Crystal record: Cs2BaSi4 (Ima2)

Cs2BaSi4 was built from Na2BaSi4 (Ima2) by replacing Na by Cs.

How was it computed?
The geometry is from PBE (420 eV cutoff) under symmetry constraints. Single-point runs followed with the hybrid HSE03. Values from the machine-learned potential PET-OMat-S follow a separate relaxation.

Computing times, on virtual CPUs of a shared Intel Xeon (Granite Rapids) server
Method | k-points | One run
PBE | 3×3×3 | 81 s on 2 CPUs
r2SCAN+D4 | 3×3×3 | 2 min on 4 CPUs
HSE03 | 2×2×2 | 9.9 min on 4 CPUs
PET-OMat-S | n/a | under 1 s on 1 CPU
One run is the wall time to compute the 28-atom cell from scratch, at fixed geometry with those k-points, plus any analysis of its bands, orbitals and charges, which differs between methods.

A machine-learned potential finds that this structure, once disturbed, distorts and gains at least 36 meV per atom.

What does the calculation predict?
Band gap (eV): PBE gives 1.18, HSE03 gives 1.49
Formation energy (eV/atom): PBE gives −0.120, PET-OMat-S gives −0.114
Volume per atom (Å³): PBE gives 36.01, PET-OMat-S gives 35.96
Harmonic-mean electron mass (m_e): PBE gives 1.051

In PBE the gap is indirect; the valence edge is mainly Si p; the conduction edge is mainly Ba d and Si p.

What is known of its stability?
At 0 K, PBE finds it unstable, with imaginary vibration at the zone centre (down to 31i cm⁻¹).

Where are the atoms?
{"space_group": "Ima2 (No. 46)", "abc_angstrom": [10.709, 20.132, 9.354], "angles": [90, 90, 90], "sites": [["Cs", "4a", 0, 0, 0.4736], ["Cs", "8c", 0.5579, 0.2325, 0.0079], ["Cs", "4b", 0.75, 0.1141, 0.327], ["Si", "4b", 0.25, 0.1593, 0.062], ["Si", "8c", 0.1367, 0.1603, 0.2895], ["Si", "8c", 0.1361, 0.6167, 0.2226], ["Si", "4b", 0.25, 0.0622, 0.2098], ["Si", "4b", 0.25, 0.5123, 0.2433], ["Si", "4b", 0.25, 0.5915, 0.4374], ["Ba", "4a", 0, 0, 0.9676], ["Ba", "4b", 0.25, 0.3179, 0.1853]]}